Relaxed structures: Rb4Au2O

Films of Rb4Au2O with (010) faces were cut to different thicknesses. Each has the bulk's composition, and bare surfaces. Indices refer to the conventional cell of the ordered crystal (C2/m). The in-plane lattice was held at the bulk's, and all atoms relaxed.

Rb4Au2O (C2/m), relaxed in PBEsol:
{"group": "C2/m", "cell": {"a": 12.821, "b": 4.334, "c": 9.169, "beta": 118.82}, "sites": [["Au", "4i", 0.12, 0.5, 0.6386], ["O", "2a", 0, 0, 0], ["Rb", "4i", 0.0775, 0, 0.3268], ["Rb", "4i", 0.1519, 0.5, 0.0523]]}

Rb4Au2O (C2/m), relaxed in r2SCAN+D3(BJ):
{"group": "C2/m", "cell": {"a": 12.655, "b": 4.326, "c": 9.167, "beta": 117.61}, "sites": [["Au", "4i", 0.1242, 0.5, 0.6411], ["O", "2a", 0, 0, 0], ["Rb", "4i", 0.0783, 0, 0.3263], ["Rb", "4i", 0.1527, 0.5, 0.0508]]}

The (010) surface of Rb4Au2O (C2/m), 4.3 Å film, relaxed in HSE06:
14
Lattice="12.1806 0.1401 0 -2.3685 9.0369 0 0 0 15.1675" pbc="T T F"
Rb 1.579 1.595 5.829
Rb 8.232 7.583 5.829
O -0.001 0.001 6.901
Rb 6.545 3.122 6.972
Rb 3.266 6.057 6.972
Au 4.611 0.309 7.406
Au 5.2 8.87 7.406
Au 0.294 4.282 7.762
Au 9.517 4.897 7.762
Rb 10.54 1.608 8.195
Rb -0.73 7.57 8.195
O 4.905 4.589 8.267
Rb 3.326 2.995 9.338
Rb 6.485 6.184 9.338

The (010) surface of Rb4Au2O (C2/m), 4.3 Å film, relaxed in PBEsol:
14
Lattice="11.6246 0.0005 0 -2.3593 8.8618 0 0 0 15.1675" pbc="T T F"
Rb 1.562 1.511 5.948
Rb 7.702 7.353 5.947
Rb 6.247 2.93 6.779
Rb 3.018 5.934 6.779
O -0.001 0.001 7.137
Au 4.426 0.24 7.561
Au 0.205 4.193 7.607
Au 9.059 4.671 7.606
Au 4.838 8.624 7.561
O 4.632 4.432 8.03
Rb 10.009 1.503 8.388
Rb -0.745 7.36 8.388
Rb 3.07 2.922 9.22
Rb 6.194 5.942 9.22

The (010) surface of Rb4Au2O (C2/m), 4.3 Å film, relaxed in r2SCAN:
14
Lattice="11.8293 -0.0728 0 -2.4567 8.9157 0 0 0 15.1675" pbc="T T F"
Rb 1.586 1.496 5.961
Rb 7.786 7.348 5.961
Rb 6.318 2.887 6.726
Rb 3.054 5.958 6.726
O -0.001 0.001 7.193
Au 4.486 0.192 7.585
Au 0.199 4.231 7.583
Au 9.172 4.614 7.583
Au 4.886 8.652 7.585
O 4.686 4.422 7.975
Rb 10.197 1.464 8.441
Rb -0.825 7.381 8.441
Rb 3.099 2.927 9.207
Rb 6.272 5.917 9.207

The (010) surface of Rb4Au2O (C2/m), 4.3 Å film, relaxed in r2SCAN+D3(BJ):
14
Lattice="11.6931 -0.1537 0 -2.4891 8.82 0 0 0 15.1675" pbc="T T F"
Rb 1.614 1.396 6.012
Rb 7.589 7.272 6.012
Rb 6.189 2.746 6.612
Rb 3.013 5.922 6.612
O -0.001 0.001 7.324
Au 0.174 4.206 7.393
Au 9.029 4.462 7.393
Au 4.427 0.129 7.775
O 4.601 4.334 7.843
Au 4.776 8.539 7.775
Rb 10.104 1.435 8.555
Rb -0.902 7.233 8.555
Rb 2.987 2.939 9.156
Rb 6.216 5.729 9.156

The (010) surface of Rb4Au2O (C2/m), 6.5 Å film, relaxed in HSE06:
21
Lattice="12.1806 0.1401 0 -2.3685 9.0369 0 0 0 17.3342" pbc="T T F"
Au 11.134 3.752 6.031
Rb 2.134 5.2 6.136
Rb 6.107 2.595 6.258
Au 8.643 5.336 6.408
Rb 8.379 9.049 6.496
O 3.957 3.709 7.06
Rb 2.029 1.726 7.267
Rb 5.354 6.014 7.701
Rb -1.005 6.695 8.145
Au 2.448 8.476 8.199
O -0.001 0.001 8.667
Au 7.362 0.704 9.135
Rb 10.815 2.484 9.19
Rb 4.456 3.166 9.633
Rb 7.781 7.453 10.067
O 5.853 5.47 10.274
Rb 1.431 0.13 10.838
Au 1.168 3.843 10.927
Rb 3.704 6.584 11.076
Rb 7.677 3.98 11.198
Au -1.324 5.427 11.303

The (010) surface of Rb4Au2O (C2/m), 6.5 Å film, relaxed in PBEsol:
21
Lattice="11.6246 0.0005 0 -2.3593 8.8618 0 0 0 17.3342" pbc="T T F"
Au 10.476 3.465 6.093
Rb 1.902 5.053 6.181
Rb 5.939 2.493 6.33
Au 8.213 5.093 6.482
Rb 7.745 8.712 6.569
Rb 1.904 1.566 7.132
O 3.744 3.579 7.069
Rb 5.05 5.878 7.729
Rb -1.013 6.541 8.163
Au 2.257 8.273 8.212
O -0.001 0.001 8.667
Au 7.007 0.592 9.122
Rb 10.277 2.324 9.171
Rb 4.214 2.986 9.605
Rb 7.359 7.298 10.202
O 5.519 5.286 10.265
Rb 1.519 0.152 10.765
Au 1.051 3.771 10.853
Rb 3.325 6.371 11.005
Rb 7.361 3.812 11.154
Au -1.212 5.4 11.241

The (010) surface of Rb4Au2O (C2/m), 6.5 Å film, relaxed in r2SCAN:
21
Lattice="11.8293 -0.0728 0 -2.4567 8.9157 0 0 0 17.3342" pbc="T T F"
Au 10.64 3.414 6.065
Rb 1.913 5.088 6.19
Rb 5.979 2.449 6.298
Au 8.299 5.04 6.531
Rb 7.833 8.691 6.554
O 3.784 3.584 7.046
Rb 1.894 1.595 7.147
Rb 5.093 5.885 7.736
Rb -1.061 6.584 8.151
Au 2.214 8.309 8.202
O -0.001 0.001 8.667
Au 7.157 0.536 9.132
Rb 10.431 2.261 9.183
Rb 4.278 2.96 9.598
Rb 7.477 7.25 10.187
O 5.587 5.261 10.288
Rb 1.538 0.154 10.781
Au 1.072 3.805 10.803
Rb 3.392 6.396 11.036
Rb 7.458 3.757 11.144
Au -1.269 5.431 11.27

The (010) surface of Rb4Au2O (C2/m), 6.5 Å film, relaxed in r2SCAN+D3(BJ):
21
Lattice="11.6931 -0.1537 0 -2.4891 8.82 0 0 0 17.3342" pbc="T T F"
Au 10.484 3.277 6.038
Rb 1.874 5.029 6.116
Rb 5.904 2.359 6.291
Au 8.169 4.93 6.46
Rb 7.65 8.51 6.562
O 3.713 3.513 7.029
Rb 1.854 1.522 7.072
Rb 5.013 5.791 7.754
Rb -1.098 6.49 8.161
Au 2.137 8.173 8.159
O -0.001 0.001 8.667
Au 7.066 0.495 9.175
Rb 10.3 2.179 9.173
Rb 4.189 2.877 9.58
O 5.49 5.156 10.305
Rb 7.348 7.147 10.262
Rb 1.552 0.159 10.772
Au 1.034 3.739 10.874
Rb 3.298 6.309 11.043
Rb 7.328 3.64 11.218
Au -1.282 5.391 11.296

The (010) surface of Rb4Au2O (C2/m), 8.7 Å film, relaxed in HSE06:
28
Lattice="12.1806 0.1401 0 -2.3685 9.0369 0 0 0 19.5008" pbc="T T F"
Rb 6.422 2.933 6.125
Rb 3.39 6.242 6.122
Au 0.3 4.306 6.382
Au 9.509 4.875 6.384
Rb 1.657 1.093 6.539
Rb 8.158 8.091 6.539
O 4.905 4.587 7.224
Au 4.625 0.095 8.184
Au 5.188 9.081 8.184
O 0.001 0.003 8.251
Rb 10.672 2.462 8.613
Rb -0.859 6.72 8.611
Rb 3.323 3.682 8.981
Rb 6.485 5.497 8.98
Rb 1.581 0.909 10.52
Rb 8.231 8.271 10.521
Rb 6.412 2.269 10.887
Rb 3.395 6.908 10.89
O 4.903 4.588 11.249
Au 0.279 4.496 11.317
Au 9.528 4.687 11.317
O -0.001 0.004 12.276
Rb 3.247 3.499 12.962
Rb 6.559 5.677 12.962
Au 4.604 0.286 13.119
Au 5.207 8.893 13.117
Rb 10.662 1.798 13.376
Rb -0.854 7.386 13.378

The (010) surface of Rb4Au2O (C2/m), 8.7 Å film, relaxed in PBEsol:
28
Lattice="11.6246 0.0005 0 -2.3593 8.8618 0 0 0 19.5008" pbc="T T F"
Rb 6.131 2.723 6.192
Rb 3.134 6.137 6.188
Au 0.218 4.222 6.541
Au 9.043 4.643 6.544
Rb 1.608 1.109 6.569
Rb 7.661 7.76 6.569
O 4.63 4.428 7.22
Au 4.418 0.079 8.23
Au 4.849 8.78 8.231
O 0.002 0.003 8.303
Rb 10.131 2.282 8.702
Rb -0.864 6.584 8.699
Rb 3.031 3.586 8.977
Rb 6.227 5.281 8.975
Rb 1.599 0.848 10.524
Rb 7.669 8.015 10.526
Rb 6.124 2.153 10.799
Rb 3.136 6.711 10.802
O 4.629 4.431 11.198
Au 0.213 4.355 11.271
Au 9.047 4.516 11.269
O 0.001 0.006 12.281
Rb 3.022 3.325 12.932
Rb 6.235 5.536 12.932
Au 4.413 0.212 12.96
Au 4.853 8.653 12.957
Rb 10.124 1.712 13.309
Rb -0.863 7.159 13.313

The (010) surface of Rb4Au2O (C2/m), 8.7 Å film, relaxed in r2SCAN:
28
Lattice="11.8293 -0.0728 0 -2.4567 8.9157 0 0 0 19.5008" pbc="T T F"
Rb 3.171 6.158 6.148
Rb 6.2 2.682 6.15
Rb 1.625 1.115 6.544
Au 0.209 4.259 6.525
Au 9.158 4.587 6.529
Rb 7.751 7.735 6.544
O 4.683 4.419 7.173
Au 4.486 0.06 8.217
Au 4.888 8.781 8.217
O 0.002 0.003 8.299
Rb 10.304 2.216 8.713
Rb -0.931 6.63 8.71
Rb 3.074 3.576 8.959
Rb 6.29 5.271 8.957
Rb 1.61 0.848 10.542
Rb 7.766 7.996 10.544
Rb 6.209 2.136 10.788
Rb 3.158 6.709 10.791
O 4.682 4.421 11.202
Au 0.199 4.365 11.284
Au 9.169 4.486 11.284
O 0.001 0.005 12.328
Au 4.475 0.166 12.976
Rb 3.059 3.309 12.957
Rb 6.306 5.532 12.957
Au 4.899 8.68 12.972
Rb 10.313 1.669 13.351
Rb -0.943 7.182 13.353

The (010) surface of Rb4Au2O (C2/m), 8.7 Å film, relaxed in r2SCAN+D3(BJ):
28
Lattice="11.6931 -0.1537 0 -2.4891 8.82 0 0 0 19.5008" pbc="T T F"
Rb 6.097 2.576 6.139
Rb 3.105 6.089 6.136
Rb 1.613 1.095 6.538
Au 0.185 4.215 6.527
Au 9.013 4.454 6.531
Rb 7.595 7.578 6.538
O 4.599 4.331 7.148
Au 4.422 0.027 8.235
Au 4.783 8.638 8.236
O 0.002 0.003 8.313
Rb 10.167 2.115 8.727
Rb -0.963 6.554 8.724
Rb 2.988 3.521 8.945
Rb 6.208 5.149 8.943
Rb 1.612 0.815 10.556
Rb 7.595 7.853 10.558
Rb 6.126 2.067 10.774
Rb 3.074 6.602 10.777
O 4.598 4.333 11.188
Au 0.178 4.309 11.266
Au 9.021 4.365 11.265
O 0.001 0.005 12.353
Au 4.415 0.121 12.974
Rb 2.987 3.241 12.963
Rb 6.209 5.424 12.963
Au 4.791 8.548 12.97
Rb 10.196 1.606 13.362
Rb -0.995 7.067 13.365

The (010) surface of Rb4Au2O (C2/m), 10.8 Å film, relaxed in HSE06:
35
Lattice="12.1806 0.1401 0 -2.3685 9.0369 0 0 0 21.6675" pbc="T T F"
Rb 6.503 3.024 5.892
Rb 3.307 6.174 5.899
Au 0.266 4.203 6.149
Au 9.549 4.98 6.144
Rb 1.636 1.071 6.74
Rb 8.164 8.106 6.741
O 4.908 4.599 6.939
Au 7.551 0.12 8.278
Au 2.251 9.067 8.281
Rb 10.615 2.517 8.463
Rb -0.81 6.663 8.464
O 12.176 0.141 8.564
Rb 3.364 3.647 8.766
Rb 6.449 5.536 8.774
Rb 1.535 0.78 10.831
Rb 6.334 2.315 10.836
Au 0.322 4.303 10.832
O 4.905 4.59 10.834
Au 9.488 4.878 10.836
Rb 3.475 6.865 10.832
Rb 8.274 8.401 10.836
Rb 3.36 3.644 12.893
Rb 6.445 5.533 12.901
O 0.002 0.002 13.103
Rb 10.619 2.517 13.204
Rb -0.805 6.663 13.204
Au 7.559 0.113 13.386
Au 2.258 9.06 13.39
O 4.902 4.581 14.729
Rb 1.645 1.074 14.926
Rb 8.173 8.109 14.927
Au 0.26 4.2 15.524
Au 9.544 4.977 15.519
Rb 6.502 3.006 15.768
Rb 3.306 6.156 15.775

The (010) surface of Rb4Au2O (C2/m), 10.8 Å film, relaxed in PBEsol:
35
Lattice="11.6246 0.0005 0 -2.3593 8.8618 0 0 0 21.6675" pbc="T T F"
Rb 6.187 2.773 6.052
Rb 3.073 6.101 6.055
Au 0.196 4.133 6.33
Au 9.065 4.736 6.329
Rb 1.589 1.072 6.732
Rb 7.671 7.795 6.731
O 4.631 4.437 7.005
Au 4.413 0.046 8.357
Au 4.847 8.822 8.355
Rb 10.061 2.315 8.537
Rb -0.801 6.552 8.538
O 11.622 0.003 8.584
Rb 3.071 3.524 8.814
Rb 6.192 5.343 8.815
Rb 1.525 0.773 10.833
Rb 6.047 2.166 10.834
Au 0.235 4.234 10.833
O 4.631 4.433 10.834
Au 9.028 4.631 10.835
Rb 3.216 6.699 10.833
Rb 7.738 8.093 10.834
Rb 3.071 3.522 12.852
Rb 6.192 5.341 12.853
O 0 0.001 13.084
Rb 10.064 2.314 13.129
Rb -0.798 6.55 13.13
Au 4.416 0.043 13.312
Au 4.85 8.82 13.31
O 4.632 4.429 14.663
Rb 1.592 1.07 14.937
Rb 7.674 7.793 14.935
Au 0.198 4.13 15.338
Au 9.067 4.733 15.338
Rb 6.19 2.765 15.612
Rb 3.076 6.093 15.615

The (010) surface of Rb4Au2O (C2/m), 10.8 Å film, relaxed in r2SCAN:
35
Lattice="11.8293 -0.0728 0 -2.4567 8.9157 0 0 0 21.6675" pbc="T T F"
Rb 6.262 2.736 6.009
Rb 3.107 6.111 6.01
Au 0.184 4.157 6.264
Au 9.185 4.69 6.263
Rb 1.613 1.069 6.686
Rb 7.754 7.777 6.687
O 4.685 4.424 6.958
Au 4.483 0.017 8.334
Au 4.886 8.83 8.334
Rb 10.239 2.258 8.509
Rb -0.87 6.589 8.509
O 11.827 -0.071 8.561
Rb 3.109 3.518 8.792
Rb 6.262 5.328 8.792
Rb 1.541 0.762 10.833
Rb 6.131 2.149 10.834
Au 0.231 4.258 10.833
O 4.685 4.423 10.834
Au 9.139 4.588 10.834
Rb 3.239 6.697 10.833
Rb 7.828 8.084 10.835
Rb 3.108 3.518 12.875
Rb 6.261 5.328 12.876
O -0.001 0.002 13.107
Rb 10.24 2.257 13.159
Rb -0.869 6.589 13.159
Au 4.484 0.016 13.334
Au 4.887 8.829 13.334
O 4.685 4.422 14.71
Rb 1.616 1.069 14.981
Rb 7.757 7.777 14.981
Au 0.185 4.157 15.405
Au 9.186 4.689 15.403
Rb 6.263 2.735 15.658
Rb 3.108 6.11 15.658

The (010) surface of Rb4Au2O (C2/m), 10.8 Å film, relaxed in r2SCAN+D3(BJ):
35
Lattice="11.6931 -0.1537 0 -2.4891 8.82 0 0 0 21.6675" pbc="T T F"
Rb 6.148 2.609 6.039
Rb 3.053 6.061 6.039
Au 0.164 4.115 6.287
Au 9.036 4.554 6.287
Rb 1.601 1.047 6.668
Rb 7.599 7.623 6.668
O 4.6 4.335 6.959
Au 4.42 0.001 8.364
Au 4.781 8.669 8.364
Rb 10.102 2.147 8.529
Rb -0.901 6.522 8.529
O -0.002 0.002 8.564
Rb 3.021 3.454 8.798
Rb 6.18 5.216 8.797
Rb 1.54 0.747 10.834
Rb 6.058 2.082 10.834
Au 0.211 4.221 10.834
O 4.601 4.335 10.834
Au 8.991 4.448 10.834
Rb 3.144 6.587 10.834
Rb 7.661 7.923 10.834
Rb 3.022 3.454 12.87
Rb 6.18 5.216 12.87
O -0.001 0.002 13.104
Rb 10.103 2.147 13.139
Rb -0.901 6.522 13.139
Au 4.421 0.001 13.304
Au 4.781 8.668 13.304
O 4.601 4.334 14.708
Rb 1.602 1.047 15
Rb 7.6 7.623 15
Au 0.165 4.115 15.381
Au 9.037 4.554 15.381
Rb 6.149 2.608 15.629
Rb 3.054 6.061 15.629
